Relaxed structures: Li2AgSn

Films of Li2AgSn with (110) faces were cut to different thicknesses. Each has the bulk's composition, and bare surfaces. The in-plane lattice was held at the bulk's, and all atoms relaxed.

The (110) surface of Li2AgSn (Fm-3m), 4.6 Å film, relaxed in PBE (GPAW):
8
Lattice="4.6231 0 0 0 6.538 0 0 0 15.3115" pbc="T T F"
Li 0 1.667 6.163
Li 0 4.871 6.163
Sn 2.312 0 6.713
Ag 2.312 3.269 6.908
Ag 0 0 8.404
Sn 0 3.269 8.599
Li 2.312 1.602 9.149
Li 2.312 4.936 9.149

The (110) surface of Li2AgSn (Fm-3m), 6.9 Å film, relaxed in PBE (GPAW):
12
Lattice="4.6231 0 0 0 6.538 0 0 0 17.6231" pbc="T T F"
Li 0 1.624 6.369
Li 0 4.914 6.369
Sn 2.312 0 6.509
Ag 2.312 3.269 6.759
Ag 0 0 8.812
Li 2.312 1.586 8.812
Sn 0 3.269 8.812
Li 2.312 4.952 8.812
Ag 2.312 3.269 10.864
Sn 2.312 0 11.114
Li 0 1.624 11.254
Li 0 4.914 11.254

The (110) surface of Li2AgSn (Fm-3m), 9.2 Å film, relaxed in PBE (GPAW):
16
Lattice="4.6231 0 0 0 6.538 0 0 0 19.9346" pbc="T T F"
Li 0 1.627 6.041
Li 0 4.911 6.041
Sn 2.312 0 6.572
Ag 2.312 3.269 6.722
Ag 0 0 8.399
Sn 0 3.269 8.424
Li 2.312 1.556 9.048
Li 2.312 4.982 9.048
Li 0 1.713 10.887
Li 0 4.825 10.887
Sn 2.312 0 11.51
Ag 2.312 3.269 11.535
Ag 0 0 13.213
Sn 0 3.269 13.362
Li 2.312 1.642 13.893
Li 2.312 4.896 13.893
